Crystal record: NaGaSe2S (Cm)

This crystal was modelled from NaTlS3 (Cm) by replacing 66.7% of the S by Se in an ordered pattern, then replacing Tl by Ga.

We optimised the atoms and lattice with plane-wave r2SCAN in our DFT code, keeping the symmetry. For comparison we relaxed it with PBEsol (our DFT code) and the machine-learned potential PET-OMAD-S.

Computing times, on virtual CPUs of a shared AMD EPYC server
Method | k-points | One run
r2SCAN (our DFT code) | 5×5×7 | 57 s on 1 CPU
r2SCAN (VASP) | 5×5×7 | not given
PBEsol (our DFT code) | 5×5×7 | 32 s on 1 CPU
rSCAN (GPAW) | 5×5×7 | not given
HSE06 (our DFT code) | 3×3×4 | 42 s on 1 CPU
HSEsol (VASP) | 3×3×4 | not given
PET-OMAD-S | n/a | under 1 s on 1 CPU
One run is the wall time to compute the 5-atom cell from scratch, at fixed geometry with those k-points, plus any analysis of its bands, orbitals and charges, which differs between methods. Semilocal runs correct the energies, forces and stresses of HSE06 (our DFT code) and HSEsol (VASP) for a coarse k-mesh, and a single run's time leaves them out.

An atom moved by 1.5 Å as the cell relaxed, so its bonds may not be those that it was built with. The cell's proportions changed by 120% as it relaxed. To within 0.02 Å, the relaxed crystal has the higher symmetry Imm2. A machine-learned potential finds that this structure, once disturbed, distorts and gains at least 117 meV per atom. In a test of crystals so near a higher symmetry, about one in twenty had stopped over 1 meV per atom short of its minimum. The formation energy's elemental references include the S8 molecule.

data_NaGaSe2S
_symmetry_space_group_name_H-M 'Cm'
_symmetry_Int_Tables_number 8
_cell_length_a 8.413
_cell_length_b 8.233
_cell_length_c 3.843
_cell_angle_alpha 90
_cell_angle_beta 117.08
_cell_angle_gamma 90
loop_
_atom_site_label
_atom_site_fract_x
_atom_site_fract_y
_atom_site_fract_z
Na1 0.9678 0 0.3793
S1 0.7222 0 0.6346
Se1 0.3009 0.18 0.7149
Ga1 0.4198 0 0.3336

At 0 K, PBEsol finds it unstable, with imaginary vibration at the zone centre (down to 164i cm⁻¹).

Property | r2SCAN | PBEsol | PET-OMAD-S
Formation energy (eV/atom) | −0.587 | −0.500 | −0.481
Volume per atom (Å³) | 23.70 | 23.25 | 23.18
Highest TO phonon at Γ (cm⁻¹) | n/a | 332 | 325

It has no band gap in r2SCAN. Local-orbital LDA in the program CP2K has no result, as its relaxation didn't settle in 14 steps. LAK in the program VASP has no result, as its relaxation didn't settle in 14 steps.